Relaxed structures: MgPb4S5

A uniaxial stress strained MgPb4S5 along [11-20]. Positive strain is tensile. Indices refer to the conventional cell of the ordered crystal (R-3m). On the cubic axes of the simpler crystal in which Mg and Pb aren't told apart, [11-20] is of the type <110>. The atoms and the rest of the lattice relaxed, so that the only stress is the imposed one.

MgPb4S5 (R-3m), relaxed in HSE06 (VASP):
{"group": "R-3m", "cell": {"a": 4.096, "c": 50.909}, "sites": [["Mg", "3a", 0, 0, 0], ["Pb", "6c", 0, 0, 0.2015], ["Pb", "6c", 0, 0, 0.3956], ["S", "3b", 0, 0, 0.5], ["S", "6c", 0, 0, 0.0971], ["S", "6c", 0, 0, 0.3067]]}

MgPb4S5 (R-3m), relaxed in PBEsol (VASP):
{"group": "R-3m", "cell": {"a": 4.064, "c": 50.415}, "sites": [["Mg", "3a", 0, 0, 0], ["Pb", "6c", 0, 0, 0.2014], ["Pb", "6c", 0, 0, 0.3958], ["S", "3b", 0, 0, 0.5], ["S", "6c", 0, 0, 0.0971], ["S", "6c", 0, 0, 0.3067]]}

MgPb4S5 (R-3m), -0.5% uniaxial strain along [11-20], relaxed in HSE06 (VASP):
{"group": "C2/m", "cell": {"a": 7.106, "b": 4.075, "c": 17.157, "beta": 97.85}, "sites": [["Mg", "2a", 0, 0, 0], ["Pb", "4i", 0.105, 0.5, 0.8131], ["Pb", "4i", 0.2017, 0, 0.6044], ["S", "2d", 0, 0.5, 0.5], ["S", "4i", 0.0963, 0, 0.2913], ["S", "4i", 0.1918, 0.5, 0.0798]]}

MgPb4S5 (R-3m), -0.5% uniaxial strain along [11-20], relaxed in PBEsol (VASP):
{"group": "C2/m", "cell": {"a": 7.049, "b": 4.044, "c": 16.995, "beta": 97.84}, "sites": [["Mg", "2a", 0, 0, 0], ["Pb", "4i", 0.1048, 0.5, 0.8127], ["Pb", "4i", 0.2016, 0, 0.6043], ["S", "2d", 0, 0.5, 0.5], ["S", "4i", 0.0966, 0, 0.2914], ["S", "4i", 0.1922, 0.5, 0.0798]]}

MgPb4S5 (R-3m), -0.5% uniaxial strain along [11-20], relaxed in r2SCAN (VASP):
{"group": "C2/m", "cell": {"a": 7.113, "b": 4.079, "c": 17.22, "beta": 97.82}, "sites": [["Mg", "2a", 0, 0, 0], ["Pb", "4i", 0.105, 0.5, 0.8129], ["Pb", "4i", 0.2017, 0, 0.6043], ["S", "2d", 0, 0.5, 0.5], ["S", "4i", 0.0964, 0, 0.2913], ["S", "4i", 0.1918, 0.5, 0.0795]]}

MgPb4S5 (R-3m), -1% uniaxial strain along [11-20], relaxed in HSE06 (VASP):
{"group": "C2/m", "cell": {"a": 7.118, "b": 4.055, "c": 17.181, "beta": 97.77}, "sites": [["Mg", "2a", 0, 0, 0], ["Pb", "4i", 0.1056, 0.5, 0.8131], ["Pb", "4i", 0.202, 0, 0.6044], ["S", "2d", 0, 0.5, 0.5], ["S", "4i", 0.0956, 0, 0.2913], ["S", "4i", 0.1904, 0.5, 0.0798]]}

MgPb4S5 (R-3m), -1% uniaxial strain along [11-20], relaxed in PBEsol (VASP):
{"group": "C2/m", "cell": {"a": 7.059, "b": 4.023, "c": 17.021, "beta": 97.73}, "sites": [["Mg", "2a", 0, 0, 0], ["Pb", "4i", 0.1055, 0.5, 0.8127], ["Pb", "4i", 0.2019, 0, 0.6043], ["S", "2d", 0, 0.5, 0.5], ["S", "4i", 0.096, 0, 0.2914], ["S", "4i", 0.1912, 0.5, 0.0798]]}

MgPb4S5 (R-3m), -1% uniaxial strain along [11-20], relaxed in r2SCAN (VASP):
{"group": "C2/m", "cell": {"a": 7.124, "b": 4.059, "c": 17.244, "beta": 97.73}, "sites": [["Mg", "2a", 0, 0, 0], ["Pb", "4i", 0.1056, 0.5, 0.8129], ["Pb", "4i", 0.202, 0, 0.6043], ["S", "2d", 0, 0.5, 0.5], ["S", "4i", 0.0957, 0, 0.2912], ["S", "4i", 0.1905, 0.5, 0.0795]]}

MgPb4S5 (R-3m), -1.5% uniaxial strain along [11-20], relaxed in HSE06 (VASP):
{"group": "C2/m", "cell": {"a": 7.129, "b": 4.034, "c": 17.205, "beta": 97.69}, "sites": [["Mg", "2a", 0, 0, 0], ["Pb", "4i", 0.1062, 0.5, 0.8131], ["Pb", "4i", 0.2022, 0, 0.6044], ["S", "2d", 0, 0.5, 0.5], ["S", "4i", 0.0949, 0, 0.2913], ["S", "4i", 0.189, 0.5, 0.0798]]}

MgPb4S5 (R-3m), -1.5% uniaxial strain along [11-20], relaxed in PBEsol (VASP):
{"group": "C2/m", "cell": {"a": 7.069, "b": 4.003, "c": 17.048, "beta": 97.61}, "sites": [["Mg", "2a", 0, 0, 0], ["Pb", "4i", 0.1061, 0.5, 0.8127], ["Pb", "4i", 0.2021, 0, 0.6043], ["S", "2d", 0, 0.5, 0.5], ["S", "4i", 0.0955, 0, 0.2914], ["S", "4i", 0.1902, 0.5, 0.0798]]}

MgPb4S5 (R-3m), -1.5% uniaxial strain along [11-20], relaxed in r2SCAN (VASP):
{"group": "C2/m", "cell": {"a": 7.136, "b": 4.038, "c": 17.269, "beta": 97.64}, "sites": [["Mg", "2a", 0, 0, 0], ["Pb", "4i", 0.1063, 0.5, 0.8129], ["Pb", "4i", 0.2023, 0, 0.6043], ["S", "2d", 0, 0.5, 0.5], ["S", "4i", 0.095, 0, 0.2912], ["S", "4i", 0.1891, 0.5, 0.0795]]}

MgPb4S5 (R-3m), -1.5% uniaxial strain along [11-20], other dimensions held, relaxed in HSE06 (VASP):
{"group": "C2/m", "cell": {"a": 7.094, "b": 4.034, "c": 17.134, "beta": 97.93}, "sites": [["Mg", "2a", 0, 0, 0], ["Pb", "4i", 0.1059, 0.5, 0.8132], ["Pb", "4i", 0.2021, 0, 0.6045], ["S", "2d", 0, 0.5, 0.5], ["S", "4i", 0.0953, 0, 0.2912], ["S", "4i", 0.1897, 0.5, 0.0797]]}

MgPb4S5 (R-3m), -1.5% uniaxial strain along [11-20], other dimensions held, relaxed in PBEsol (VASP):
{"group": "C2/m", "cell": {"a": 7.039, "b": 4.003, "c": 16.968, "beta": 97.95}, "sites": [["Mg", "2a", 0, 0, 0], ["Pb", "4i", 0.1059, 0.5, 0.8128], ["Pb", "4i", 0.202, 0, 0.6043], ["S", "2d", 0, 0.5, 0.5], ["S", "4i", 0.0956, 0, 0.2913], ["S", "4i", 0.1903, 0.5, 0.0796]]}

MgPb4S5 (R-3m), -1.5% uniaxial strain along [11-20], other dimensions held, relaxed in r2SCAN (VASP):
{"group": "C2/m", "cell": {"a": 7.101, "b": 4.038, "c": 17.199, "beta": 97.91}, "sites": [["Mg", "2a", 0, 0, 0], ["Pb", "4i", 0.1059, 0.5, 0.813], ["Pb", "4i", 0.2021, 0, 0.6044], ["S", "2d", 0, 0.5, 0.5], ["S", "4i", 0.0954, 0, 0.2912], ["S", "4i", 0.1898, 0.5, 0.0794]]}
